Relaxed structures: Sb2STeSe

In Sb2STeSe, every Sb atom was replaced by Sc, As or Bi. Each began in the structure of Sb2STeSe, and the atoms and the lattice relaxed within its symmetry.

Sb2STeSe (P2/m), relaxed in r2SCAN+rVV10 (our DFT code):
{"group": "P2/m", "cell": {"a": 7.032, "b": 4.074, "c": 10.03, "beta": 102.07}, "sites": [["S", "1a", 0, 0, 0], ["S", "1e", 0.5, 0.5, 0], ["Sb", "2m", 0.3911, 0, 0.1789], ["Sb", "2n", 0.119, 0.5, 0.8295], ["Se", "2m", 0.2329, 0, 0.6713], ["Te", "2n", 0.2724, 0.5, 0.3585]]}

Sc2STeSe (P2/m), relaxed in rVV10 (our DFT code):
{"group": "P2/m", "cell": {"a": 6.716, "b": 3.886, "c": 9.798, "beta": 101.5}, "sites": [["S", "1a", 0, 0, 0], ["S", "1e", 0.5, 0.5, 0], ["Sc", "2m", 0.387, 0, 0.1697], ["Sc", "2n", 0.121, 0.5, 0.8289], ["Se", "2m", 0.2404, 0, 0.684], ["Te", "2n", 0.2674, 0.5, 0.3481]]}

As2STeSe (P2/m), relaxed in rVV10 (our DFT code):
{"group": "P2/m", "cell": {"a": 6.741, "b": 3.906, "c": 9.73, "beta": 101.84}, "sites": [["As", "2m", 0.3912, 0, 0.1772], ["As", "2n", 0.1214, 0.5, 0.8321], ["S", "1a", 0, 0, 0], ["S", "1e", 0.5, 0.5, 0], ["Se", "2m", 0.2352, 0, 0.6754], ["Te", "2n", 0.2692, 0.5, 0.3518]]}

Bi2STeSe (P2/m), relaxed in rVV10 (our DFT code):
{"group": "P2/m", "cell": {"a": 7.354, "b": 4.259, "c": 10.122, "beta": 102.79}, "sites": [["Bi", "2m", 0.3932, 0, 0.1853], ["Bi", "2n", 0.1154, 0.5, 0.8201], ["S", "1a", 0, 0, 0], ["S", "1e", 0.5, 0.5, 0], ["Se", "2m", 0.2263, 0, 0.658], ["Te", "2n", 0.277, 0.5, 0.3696]]}

Bi2STeSe (P2/m), relaxed in LDA (CP2K):
{"group": "P2/m", "cell": {"a": 7.165, "b": 4.149, "c": 9.783, "beta": 102.91}, "sites": [["Bi", "2m", 0.3934, 0, 0.1853], ["Bi", "2n", 0.1154, 0.5, 0.8201], ["S", "1a", 0, 0, 0], ["S", "1e", 0.5, 0.5, 0], ["Se", "2m", 0.2254, 0, 0.6547], ["Te", "2n", 0.2784, 0.5, 0.3733]]}

As2STeSe (P2/m), held on the lattice of Sb2STeSe, relaxed in r2SCAN+rVV10 (our DFT code):
{"group": "P2/m", "cell": {"a": 7.033, "b": 4.073, "c": 10.034, "beta": 102.17}, "sites": [["As", "2m", 0.3924, 0, 0.1623], ["As", "2n", 0.1274, 0.5, 0.8479], ["S", "1a", 0, 0, 0], ["S", "1e", 0.5, 0.5, 0], ["Se", "2m", 0.246, 0, 0.7055], ["Te", "2n", 0.266, 0.5, 0.32]]}

As2STeSe (P2/m), held on the lattice of Sb2STeSe, relaxed in rVV10 (our DFT code):
{"group": "P2/m", "cell": {"a": 7.185, "b": 4.16, "c": 9.99, "beta": 102.7}, "sites": [["As", "2m", 0.3934, 0, 0.1695], ["As", "2n", 0.1251, 0.5, 0.8396], ["S", "1a", 0, 0, 0], ["S", "1e", 0.5, 0.5, 0], ["Se", "2m", 0.241, 0, 0.6936], ["Te", "2n", 0.2694, 0.5, 0.3317]]}
